Relaxed structures: Cs2BaPbI6

In Cs2BaPbI6, every I atom was replaced by Cl or Br. Each began in the structure of Cs2BaPbI6, and the atoms and the lattice relaxed within its symmetry.

Cs2BaPbBr6 (P4/mmm), held on the lattice of Cs2BaPbI6, relaxed in PBE (Quantum ESPRESSO):
{"group": "P4/mmm", "cell": {"a": 6.595, "c": 13.17}, "sites": [["Ba", "1a", 0, 0, 0], ["Br", "2e", 0, 0.5, 0.5], ["Br", "2f", 0, 0.5, 0], ["Br", "2g", 0, 0, 0.268], ["Cs", "2h", 0.5, 0.5, 0.2898], ["Pb", "1b", 0, 0, 0.5]]}
